Relaxed structures: Ti2BiAlO6

Hydrostatic pressure was applied to Ti2BiAlO6. The atoms and the lattice relaxed at each pressure.

Ti2BiAlO6 (P4/mmm), unstable to distortion according to a learned potential, relaxed in PBEsol (VASP):
{"group": "P4/mmm", "cell": {"a": 3.884, "c": 7.767}, "sites": [["Al", "1b", 0, 0, 0.5], ["Bi", "1a", 0, 0, 0], ["O", "1c", 0.5, 0.5, 0], ["O", "1d", 0.5, 0.5, 0.5], ["O", "4i", 0, 0.5, 0.2296], ["Ti", "2h", 0.5, 0.5, 0.2539]]}

Ti2BiAlO6 (P4/mmm), at 2.5 GPa, relaxed in r2SCAN (VASP):
{"group": "P4/mmm", "cell": {"a": 3.89, "c": 7.771}, "sites": [["Al", "1b", 0, 0, 0.5], ["Bi", "1a", 0, 0, 0], ["O", "1c", 0.5, 0.5, 0], ["O", "1d", 0.5, 0.5, 0.5], ["O", "4i", 0, 0.5, 0.2276], ["Ti", "2h", 0.5, 0.5, 0.2537]]}

Ti2BiAlO6 (P4/mmm), at 2.5 GPa, relaxed in PBEsol (VASP):
{"group": "P4/mmm", "cell": {"a": 3.866, "c": 7.74}, "sites": [["Al", "1b", 0, 0, 0.5], ["Bi", "1a", 0, 0, 0], ["O", "1c", 0.5, 0.5, 0], ["O", "1d", 0.5, 0.5, 0.5], ["O", "4i", 0, 0.5, 0.23], ["Ti", "2h", 0.5, 0.5, 0.2542]]}

Ti2BiAlO6 (P4/mmm), at 5 GPa, relaxed in r2SCAN (VASP):
{"group": "P4/mmm", "cell": {"a": 3.872, "c": 7.746}, "sites": [["Al", "1b", 0, 0, 0.5], ["Bi", "1a", 0, 0, 0], ["O", "1c", 0.5, 0.5, 0], ["O", "1d", 0.5, 0.5, 0.5], ["O", "4i", 0, 0.5, 0.2279], ["Ti", "2h", 0.5, 0.5, 0.254]]}

Ti2BiAlO6 (P4/mmm), at 5 GPa, relaxed in PBEsol (VASP):
{"group": "P4/mmm", "cell": {"a": 3.849, "c": 7.714}, "sites": [["Al", "1b", 0, 0, 0.5], ["Bi", "1a", 0, 0, 0], ["O", "1c", 0.5, 0.5, 0], ["O", "1d", 0.5, 0.5, 0.5], ["O", "4i", 0, 0.5, 0.2303], ["Ti", "2h", 0.5, 0.5, 0.2545]]}

Ti2BiAlO6 (P4/mmm), at 7.5 GPa, relaxed in r2SCAN (VASP):
{"group": "P4/mmm", "cell": {"a": 3.856, "c": 7.723}, "sites": [["Al", "1b", 0, 0, 0.5], ["Bi", "1a", 0, 0, 0], ["O", "1c", 0.5, 0.5, 0], ["O", "1d", 0.5, 0.5, 0.5], ["O", "4i", 0, 0.5, 0.2283], ["Ti", "2h", 0.5, 0.5, 0.2543]]}

Ti2BiAlO6 (P4/mmm), at 7.5 GPa, relaxed in PBEsol (VASP):
{"group": "P4/mmm", "cell": {"a": 3.833, "c": 7.689}, "sites": [["Al", "1b", 0, 0, 0.5], ["Bi", "1a", 0, 0, 0], ["O", "1c", 0.5, 0.5, 0], ["O", "1d", 0.5, 0.5, 0.5], ["O", "4i", 0, 0.5, 0.2306], ["Ti", "2h", 0.5, 0.5, 0.2547]]}

Ti2BiAlO6 (P4/mmm), at 10 GPa, relaxed in r2SCAN (VASP):
{"group": "P4/mmm", "cell": {"a": 3.84, "c": 7.7}, "sites": [["Al", "1b", 0, 0, 0.5], ["Bi", "1a", 0, 0, 0], ["O", "1c", 0.5, 0.5, 0], ["O", "1d", 0.5, 0.5, 0.5], ["O", "4i", 0, 0.5, 0.2285], ["Ti", "2h", 0.5, 0.5, 0.2545]]}

Ti2BiAlO6 (P4/mmm), at 10 GPa, relaxed in PBEsol (VASP):
{"group": "P4/mmm", "cell": {"a": 3.818, "c": 7.665}, "sites": [["Al", "1b", 0, 0, 0.5], ["Bi", "1a", 0, 0, 0], ["O", "1c", 0.5, 0.5, 0], ["O", "1d", 0.5, 0.5, 0.5], ["O", "4i", 0, 0.5, 0.2308], ["Ti", "2h", 0.5, 0.5, 0.2549]]}
